Crystal record: In5Ga2N7 (R3m)

The starting structure is that of InN (F-43m), with 2/7 of the In replaced by Ga in one ordered arrangement.

Quantum ESPRESSO relaxed the cell in PBEsol, with GBRV 1.5 ultrasoft PBEsol pseudopotentials, cutoffs of 50 Ry for the orbitals and 400 Ry for the density, and Gaussian smearing of 0.02 eV. A copy was also relaxed with the machine-learned potential PET-MAD-S 1.6+D3(BJ).

Computing times, on virtual CPUs of a shared server
Method | k-points | One run
PBEsol (Quantum ESPRESSO) | 8×8×8 | 12 min on 16 CPUs
PET-MAD-S 1.6+D3(BJ) | n/a | under 1 s on 1 CPU
One run is the wall time to compute the 14-atom cell from scratch, at fixed geometry with those k-points, plus any analysis of its bands, orbitals and charges, which differs between methods.

The crystal is trigonal (R3m). Its primitive cell in extended XYZ format, in Å:
14
Lattice="-3.4222 0 0 1.7111 -2.9637 0 1.7111 0.9879 19.6707" pbc="T T T"
N 0 -1.976 17.498
N 0 0 14.997
N 1.711 -0.988 12.083
N 0 -1.976 9.155
N 0 0 6.228
N -1.711 -0.988 3.27
N 0 -1.976 0.77
Ga 0 0 16.924
Ga 0 -1.976 2.696
In 0 -1.976 19.664
In 1.711 -0.988 14.223
In 0 -1.976 11.297
In 0 0 8.369
In -1.711 -0.988 5.439

In has 4 N at 2.12 to 2.17 Å; Ga has 4 N at 1.93 to 2.06 Å.

Property | PBEsol | PET-MAD-S 1.6+D3(BJ)
Formation energy (eV/atom) | −0.139 | −0.253
Bulk modulus (GPa) | n/a | 151

The tight-binding model GFN1-xTB disagrees on the bulk modulus, giving 82 GPa.

At 0 K, PET-MAD-S 1.6+D3(BJ) finds no imaginary vibration in a supercell of 56 atoms.